Relaxed structures: In2Al6AsSb7

In In2Al6AsSb7, one Sb atom in 28 (site 6 of 7) was replaced by P, S or Sn. All runs used one cell of 64 atoms, in which the atoms and the lattice relaxed.

P substituting for Sb (site 6 of 7) in In2Al6AsSb7 (P3m1), 1 in 28, relaxed in r2SCAN:
{"group": "P3m1", "cell": {"a": 8.732, "c": 28.761}, "sites": [["Al", "1a", 0, 0, 0.3766], ["Al", "1a", 0, 0, 0.6251], ["Al", "1c", "2/3", "1/3", 0.2528], ["Al", "1c", "2/3", "1/3", 0.5], ["Al", "1c", "2/3", "1/3", 0.7504], ["Al", "1c", "2/3", "1/3", 0.9951], ["Al", "3d", 0.0008, 0.5004, 0.3756], ["Al", "3d", 0.1564, 0.3127, 0.9963], ["Al", "3d", 0.1653, 0.3305, 0.2511], ["Al", "3d", 0.1668, 0.3335, 0.5006], ["Al", "3d", 0.1672, 0.3344, 0.7495], ["Al", "3d", 0.5003, 0.0005, 0.625], ["As", "1c", "2/3", "1/3", 0.9094], ["As", "3d", 0.1648, 0.3295, 0.9103], ["In", "1a", 0, 0, 0.1137], ["In", "1a", 0, 0, 0.8775], ["In", "3d", 0.0008, 0.5004, 0.8801], ["In", "3d", 0.5002, 0.0005, 0.1222], ["P", "1a", 0, 0, 0.0224], ["Sb", "1a", 0, 0, 0.2836], ["Sb", "1a", 0, 0, 0.5319], ["Sb", "1a", 0, 0, 0.7793], ["Sb", "1c", "2/3", "1/3", 0.1608], ["Sb", "1c", "2/3", "1/3", 0.4067], ["Sb", "1c", "2/3", "1/3", 0.6569], ["Sb", "3d", 0.0006, 0.5003, 0.7811], ["Sb", "3d", 0.001, 0.5005, 0.0246], ["Sb", "3d", 0.0017, 0.5009, 0.2823], ["Sb", "3d", 0.1633, 0.3266, 0.1582], ["Sb", "3d", 0.1669, 0.3337, 0.4074], ["Sb", "3d", 0.1669, 0.3338, 0.6562], ["Sb", "3d", 0.5003, 0.0005, 0.5318]]}

P substituting for Sb (site 6 of 7) in In2Al6AsSb7 (P3m1), 1 in 28, relaxed in PBEsol:
{"group": "P3m1", "cell": {"a": 8.704, "c": 28.618}, "sites": [["Al", "1a", 0, 0, 0.3768], ["Al", "1a", 0, 0, 0.6254], ["Al", "1c", "2/3", "1/3", 0.2529], ["Al", "1c", "2/3", "1/3", 0.5], ["Al", "1c", "2/3", "1/3", 0.7507], ["Al", "1c", "2/3", "1/3", 0.9953], ["Al", "3d", 0.0009, 0.5005, 0.3756], ["Al", "3d", 0.1562, 0.3124, 0.9964], ["Al", "3d", 0.1651, 0.3302, 0.251], ["Al", "3d", 0.1668, 0.3336, 0.5008], ["Al", "3d", 0.1673, 0.3347, 0.7497], ["Al", "3d", 0.5004, 0.0007, 0.6252], ["As", "1c", "2/3", "1/3", 0.9092], ["As", "3d", 0.1647, 0.3293, 0.9101], ["In", "1a", 0, 0, 0.1132], ["In", "1a", 0, 0, 0.8774], ["In", "3d", 0.0009, 0.5004, 0.8803], ["In", "3d", 0.5002, 0.0004, 0.122], ["P", "1a", 0, 0, 0.0224], ["Sb", "1a", 0, 0, 0.2837], ["Sb", "1a", 0, 0, 0.5319], ["Sb", "1a", 0, 0, 0.7793], ["Sb", "1c", "2/3", "1/3", 0.1606], ["Sb", "1c", "2/3", "1/3", 0.4064], ["Sb", "1c", "2/3", "1/3", 0.6571], ["Sb", "3d", 0.0007, 0.5004, 0.7813], ["Sb", "3d", 0.0014, 0.5007, 0.0244], ["Sb", "3d", 0.002, 0.501, 0.2821], ["Sb", "3d", 0.163, 0.326, 0.1579], ["Sb", "3d", 0.1669, 0.3339, 0.6563], ["Sb", "3d", 0.1669, 0.3339, 0.4074], ["Sb", "3d", 0.5004, 0.0007, 0.5318]]}

P substituting for Sb (site 6 of 7) in In2Al6AsSb7 (P3m1), 1 in 28, relaxed in r2SCAN+rVV10:
{"group": "P3m1", "cell": {"a": 8.699, "c": 28.668}, "sites": [["Al", "1a", 0, 0, 0.3766], ["Al", "1a", 0, 0, 0.6252], ["Al", "1c", "2/3", "1/3", 0.2528], ["Al", "1c", "2/3", "1/3", 0.5], ["Al", "1c", "2/3", "1/3", 0.7505], ["Al", "1c", "2/3", "1/3", 0.9951], ["Al", "3d", 0.0008, 0.5004, 0.3756], ["Al", "3d", 0.1564, 0.3127, 0.9963], ["Al", "3d", 0.1652, 0.3304, 0.251], ["Al", "3d", 0.1668, 0.3335, 0.5006], ["Al", "3d", 0.1673, 0.3345, 0.7496], ["Al", "3d", 0.5003, 0.0006, 0.6251], ["As", "1c", "2/3", "1/3", 0.9093], ["As", "3d", 0.1647, 0.3295, 0.9103], ["In", "1a", 0, 0, 0.1134], ["In", "1a", 0, 0, 0.8774], ["In", "3d", 0.0009, 0.5004, 0.8801], ["In", "3d", 0.5002, 0.0004, 0.1221], ["P", "1a", 0, 0, 0.0224], ["Sb", "1a", 0, 0, 0.2836], ["Sb", "1a", 0, 0, 0.5319], ["Sb", "1a", 0, 0, 0.7794], ["Sb", "1c", "2/3", "1/3", 0.1607], ["Sb", "1c", "2/3", "1/3", 0.4066], ["Sb", "1c", "2/3", "1/3", 0.657], ["Sb", "3d", 0.0007, 0.5003, 0.7813], ["Sb", "3d", 0.0012, 0.5006, 0.0246], ["Sb", "3d", 0.0018, 0.5009, 0.2822], ["Sb", "3d", 0.1631, 0.3262, 0.1581], ["Sb", "3d", 0.1669, 0.3338, 0.4074], ["Sb", "3d", 0.1669, 0.3338, 0.6563], ["Sb", "3d", 0.5003, 0.0006, 0.5318]]}

S substituting for Sb (site 6 of 7) in In2Al6AsSb7 (P3m1), 1 in 28, spin-polarized, relaxed in r2SCAN:
{"group": "P3m1", "cell": {"a": 8.749, "c": 28.783}, "sites": [["Al", "1a", 0, 0, 0.3767], ["Al", "1a", 0, 0, 0.6253], ["Al", "1c", "2/3", "1/3", 0.2533], ["Al", "1c", "2/3", "1/3", 0.5005], ["Al", "1c", "2/3", "1/3", 0.7502], ["Al", "1c", "2/3", "1/3", 0.9936], ["Al", "3d", 0.0005, 0.5003, 0.3762], ["Al", "3d", 0.1596, 0.3192, 0.9949], ["Al", "3d", 0.1658, 0.3317, 0.2518], ["Al", "3d", 0.1667, 0.3334, 0.5009], ["Al", "3d", 0.1672, 0.3344, 0.7496], ["Al", "3d", 0.5002, 0.0004, 0.6252], ["As", "1c", "2/3", "1/3", 0.9082], ["As", "3d", 0.165, 0.33, 0.9095], ["In", "1a", 0, 0, 0.1184], ["In", "1a", 0, 0, 0.8776], ["In", "3d", 0.0007, 0.5004, 0.8799], ["In", "3d", 0.5012, 0.0025, 0.1216], ["S", "1a", 0, 0, 0.0209], ["Sb", "1a", 0, 0, 0.2834], ["Sb", "1a", 0, 0, 0.532], ["Sb", "1a", 0, 0, 0.7793], ["Sb", "1c", "2/3", "1/3", 0.1611], ["Sb", "1c", "2/3", "1/3", 0.4071], ["Sb", "1c", "2/3", "1/3", 0.6567], ["Sb", "3d", 0.0001, 0.5, 0.0241], ["Sb", "3d", 0.0005, 0.5003, 0.7808], ["Sb", "3d", 0.0012, 0.5006, 0.2829], ["Sb", "3d", 0.1661, 0.3322, 0.1587], ["Sb", "3d", 0.1667, 0.3335, 0.4076], ["Sb", "3d", 0.1668, 0.3337, 0.6562], ["Sb", "3d", 0.5002, 0.0003, 0.5319]]}

S substituting for Sb (site 6 of 7) in In2Al6AsSb7 (P3m1), 1 in 28, spin-polarized, relaxed in PBEsol:
{"group": "P3m1", "cell": {"a": 8.722, "c": 28.618}, "sites": [["Al", "1a", 0, 0, 0.3768], ["Al", "1a", 0, 0, 0.6255], ["Al", "1c", "2/3", "1/3", 0.2535], ["Al", "1c", "2/3", "1/3", 0.5003], ["Al", "1c", "2/3", "1/3", 0.7507], ["Al", "1c", "2/3", "1/3", 0.9938], ["Al", "3d", 0.0008, 0.5004, 0.3761], ["Al", "3d", 0.159, 0.3181, 0.9954], ["Al", "3d", 0.1655, 0.331, 0.2514], ["Al", "3d", 0.1667, 0.3334, 0.501], ["Al", "3d", 0.1674, 0.3348, 0.7498], ["Al", "3d", 0.5004, 0.0007, 0.6253], ["As", "1c", "2/3", "1/3", 0.908], ["As", "3d", 0.1647, 0.3295, 0.9095], ["In", "1a", 0, 0, 0.1177], ["In", "1a", 0, 0, 0.8774], ["In", "3d", 0.0011, 0.5005, 0.8803], ["In", "3d", 0.5015, 0.003, 0.1213], ["S", "1a", 0, 0, 0.0217], ["Sb", "1a", 0, 0, 0.2834], ["Sb", "1a", 0, 0, 0.532], ["Sb", "1a", 0, 0, 0.7791], ["Sb", "1c", "2/3", "1/3", 0.1611], ["Sb", "1c", "2/3", "1/3", 0.4067], ["Sb", "1c", "2/3", "1/3", 0.657], ["Sb", "3d", 0.0004, 0.5002, 0.024], ["Sb", "3d", 0.0007, 0.5003, 0.7812], ["Sb", "3d", 0.0018, 0.5009, 0.2825], ["Sb", "3d", 0.1659, 0.3318, 0.1581], ["Sb", "3d", 0.1668, 0.3336, 0.4075], ["Sb", "3d", 0.1669, 0.3339, 0.6563], ["Sb", "3d", 0.5003, 0.0006, 0.5318]]}

S substituting for Sb (site 6 of 7) in In2Al6AsSb7 (P3m1), 1 in 28, spin-polarized, relaxed in r2SCAN+rVV10:
{"group": "P3m1", "cell": {"a": 8.717, "c": 28.677}, "sites": [["Al", "1a", 0, 0, 0.3767], ["Al", "1a", 0, 0, 0.6254], ["Al", "1c", "2/3", "1/3", 0.2533], ["Al", "1c", "2/3", "1/3", 0.5004], ["Al", "1c", "2/3", "1/3", 0.7505], ["Al", "1c", "2/3", "1/3", 0.9936], ["Al", "3d", 0.0007, 0.5003, 0.3761], ["Al", "3d", 0.1595, 0.319, 0.9951], ["Al", "3d", 0.1657, 0.3313, 0.2515], ["Al", "3d", 0.1667, 0.3334, 0.5009], ["Al", "3d", 0.1673, 0.3345, 0.7497], ["Al", "3d", 0.5003, 0.0005, 0.6252], ["As", "1c", "2/3", "1/3", 0.9081], ["As", "3d", 0.1649, 0.3298, 0.9096], ["In", "1a", 0, 0, 0.1177], ["In", "1a", 0, 0, 0.8775], ["In", "3d", 0.0009, 0.5005, 0.8801], ["In", "3d", 0.5013, 0.0026, 0.1214], ["S", "1a", 0, 0, 0.0211], ["Sb", "1a", 0, 0, 0.2834], ["Sb", "1a", 0, 0, 0.532], ["Sb", "1a", 0, 0, 0.7794], ["Sb", "1c", "2/3", "1/3", 0.1611], ["Sb", "1c", "2/3", "1/3", 0.407], ["Sb", "1c", "2/3", "1/3", 0.6569], ["Sb", "3d", 0.0002, 0.5001, 0.0241], ["Sb", "3d", 0.0006, 0.5003, 0.7811], ["Sb", "3d", 0.0015, 0.5007, 0.2827], ["Sb", "3d", 0.1658, 0.3316, 0.1584], ["Sb", "3d", 0.1668, 0.3336, 0.4075], ["Sb", "3d", 0.1669, 0.3337, 0.6563], ["Sb", "3d", 0.5002, 0.0004, 0.5319]]}

Sn substituting for Sb (site 6 of 7) in In2Al6AsSb7 (P3m1), 1 in 28, spin-polarized, relaxed in r2SCAN:
{"group": "P3m1", "cell": {"a": 8.752, "c": 28.933}, "sites": [["Al", "1a", 0, 0, 0.3771], ["Al", "1a", 0, 0, 0.6247], ["Al", "1c", "2/3", "1/3", 0.253], ["Al", "1c", "2/3", "1/3", 0.5012], ["Al", "1c", "2/3", "1/3", 0.7483], ["Al", "1c", "2/3", "1/3", 0.9939], ["Al", "3d", 0.0002, 0.5001, 0.6248], ["Al", "3d", 0.1652, 0.3305, 0.9931], ["Al", "3d", 0.1664, 0.3329, 0.7487], ["Al", "3d", 0.1667, 0.3333, 0.501], ["Al", "3d", 0.1671, 0.3341, 0.2537], ["Al", "3d", 0.5002, 0.0003, 0.3773], ["As", "1c", "2/3", "1/3", 0.9083], ["As", "3d", 0.1675, 0.3351, 0.9077], ["In", "1a", 0, 0, 0.1186], ["In", "1a", 0, 0, 0.8782], ["In", "3d", 0.0021, 0.5011, 0.1217], ["In", "3d", 0.5002, 0.0004, 0.8772], ["Sb", "1a", 0, 0, 0.2843], ["Sb", "1a", 0, 0, 0.5319], ["Sb", "1a", 0, 0, 0.7796], ["Sb", "1c", "2/3", "1/3", 0.1606], ["Sb", "1c", "2/3", "1/3", 0.4084], ["Sb", "1c", "2/3", "1/3", 0.6555], ["Sb", "3d", 0.0002, 0.5001, 0.532], ["Sb", "3d", 0.0015, 0.5008, 0.0244], ["Sb", "3d", 0.1652, 0.3303, 0.1616], ["Sb", "3d", 0.1666, 0.3332, 0.6558], ["Sb", "3d", 0.1667, 0.3333, 0.4082], ["Sb", "3d", 0.5002, 0.0004, 0.779], ["Sb", "3d", 0.5003, 0.0006, 0.2845], ["Sn", "1a", 0, 0, 0.0238]]}

Sn substituting for Sb (site 6 of 7) in In2Al6AsSb7 (P3m1), 1 in 28, spin-polarized, relaxed in PBEsol:
{"group": "P3m1", "cell": {"a": 8.722, "c": 28.796}, "sites": [["Al", "1a", 0, 0, 0.3771], ["Al", "1a", 0, 0, 0.6248], ["Al", "1c", "2/3", "1/3", 0.2528], ["Al", "1c", "2/3", "1/3", 0.5013], ["Al", "1c", "2/3", "1/3", 0.7483], ["Al", "1c", "2/3", "1/3", 0.9942], ["Al", "3d", 0.0003, 0.5002, 0.6249], ["Al", "3d", 0.1653, 0.3306, 0.9933], ["Al", "3d", 0.1664, 0.3327, 0.7489], ["Al", "3d", 0.1667, 0.3333, 0.501], ["Al", "3d", 0.1671, 0.3342, 0.2537], ["Al", "3d", 0.5002, 0.0004, 0.3773], ["As", "1c", "2/3", "1/3", 0.9082], ["As", "3d", 0.1677, 0.3353, 0.9075], ["In", "1a", 0, 0, 0.1181], ["In", "1a", 0, 0, 0.8784], ["In", "3d", 0.0026, 0.5013, 0.1216], ["In", "3d", 0.5003, 0.0005, 0.8772], ["Sb", "1a", 0, 0, 0.2842], ["Sb", "1a", 0, 0, 0.5319], ["Sb", "1a", 0, 0, 0.7799], ["Sb", "1c", "2/3", "1/3", 0.1602], ["Sb", "1c", "2/3", "1/3", 0.4084], ["Sb", "1c", "2/3", "1/3", 0.6554], ["Sb", "3d", 0.0003, 0.5001, 0.532], ["Sb", "3d", 0.0019, 0.5009, 0.0244], ["Sb", "3d", 0.1648, 0.3297, 0.1615], ["Sb", "3d", 0.1666, 0.3331, 0.6559], ["Sb", "3d", 0.1667, 0.3333, 0.4081], ["Sb", "3d", 0.5002, 0.0005, 0.7791], ["Sb", "3d", 0.5004, 0.0008, 0.2844], ["Sn", "1a", 0, 0, 0.0232]]}

Sn substituting for Sb (site 6 of 7) in In2Al6AsSb7 (P3m1), 1 in 28, spin-polarized, relaxed in r2SCAN+rVV10:
{"group": "P3m1", "cell": {"a": 8.717, "c": 28.844}, "sites": [["Al", "1a", 0, 0, 0.3771], ["Al", "1a", 0, 0, 0.6248], ["Al", "1c", "2/3", "1/3", 0.2529], ["Al", "1c", "2/3", "1/3", 0.5012], ["Al", "1c", "2/3", "1/3", 0.7484], ["Al", "1c", "2/3", "1/3", 0.994], ["Al", "3d", 0.0003, 0.5001, 0.6248], ["Al", "3d", 0.1653, 0.3306, 0.993], ["Al", "3d", 0.1664, 0.3328, 0.7488], ["Al", "3d", "1/6", 0.3333, 0.501], ["Al", "3d", 0.167, 0.3341, 0.2536], ["Al", "3d", 0.5002, 0.0004, 0.3772], ["As", "1c", "2/3", "1/3", 0.9083], ["As", "3d", 0.1676, 0.3352, 0.9076], ["In", "1a", 0, 0, 0.1183], ["In", "1a", 0, 0, 0.8783], ["In", "3d", 0.0024, 0.5012, 0.1216], ["In", "3d", 0.5002, 0.0005, 0.8772], ["Sb", "1a", 0, 0, 0.2843], ["Sb", "1a", 0, 0, 0.532], ["Sb", "1a", 0, 0, 0.7798], ["Sb", "1c", "2/3", "1/3", 0.1605], ["Sb", "1c", "2/3", "1/3", 0.4085], ["Sb", "1c", "2/3", "1/3", 0.6556], ["Sb", "3d", 0.0002, 0.5001, 0.5321], ["Sb", "3d", 0.0016, 0.5008, 0.0244], ["Sb", "3d", 0.165, 0.3301, 0.1616], ["Sb", "3d", 0.1666, 0.3332, 0.6559], ["Sb", "3d", 0.1667, 0.3333, 0.4082], ["Sb", "3d", 0.5002, 0.0005, 0.7791], ["Sb", "3d", 0.5004, 0.0007, 0.2844], ["Sn", "1a", 0, 0, 0.0235]]}
